AlTeF (P-1)

This crystal was derived from InTeF (P-1) by replacing In by Al.

How was it computed?
The geometry is from rev-vdW-DF2 (VASP, 520 eV cutoff) under symmetry constraints. Single-point runs followed with the hybrid HSE06+D3(BJ) (VASP). Values from the machine-learned potential PET-MAD-S 1.6+D3(BJ) follow a separate relaxation.

Computing times, on virtual CPUs of a shared Intel Xeon server
Method | k-points | One run
rev-vdW-DF2 (VASP) | 6×5×4 | not given
r2SCAN+D3(BJ) (GPAW) | 6×5×4 | 2.2 min on 4 CPUs
mTASK (VASP) | 6×5×4 | not given
HSE06+D3(BJ) (VASP) | 3×3×2 | not given
DD-RSH-CAM (VASP) | 3×3×2 | not given
PET-MAD-S 1.6+D3(BJ) | n/a | under 1 s on 1 CPU
One run is the wall time to compute the 6-atom cell from scratch, at fixed geometry with those k-points, plus any analysis of its bands, orbitals and charges, which differs between methods. One run of DD-RSH-CAM (VASP) leaves out the run for its permittivity.

Spin-orbit coupling is left out of the properties listed below, though the crystal holds Te.

Where are the atoms?
The crystal is triclinic (P-1). Its primitive cell in extended XYZ format, in Å:
6
Lattice="4.0412 0.0339 -0.1516 0.8128 5.4724 -0.1679 0.6458 2.3137 6.1081" pbc="T T T"
F 1.537 4.184 2.205
F 3.963 3.636 3.584
Al 1.084 2.476 2.645
Al 4.416 5.344 3.144
Te 2.398 6.421 4.647
Te 3.102 1.399 1.142

Al has 2 F at 1.82 to 1.95 and 3 Te at 2.68 to 2.74 Å.

What is known of its stability?
At 0 K, PET-MAD-S 1.6+D3(BJ) finds no imaginary vibration in a supercell of 48 atoms.

What does the calculation predict?
Method | Band gap (eV) | Formation energy (eV/atom) | Volume per atom (Å³) | Bulk modulus (GPa)
rev-vdW-DF2 | 1.88 | −1.733 | 22.79 | n/a
HSE06+D3(BJ) | 2.66 | n/a | n/a | n/a
PET-MAD-S 1.6+D3(BJ) | n/a | −1.853 | 22.61 | 22

In rev-vdW-DF2 the gap is indirect; the valence edge is mainly Te p; the conduction edge is mainly Al s and Te p. mTASK in the program VASP disagrees on the band gap, giving 3.36 eV.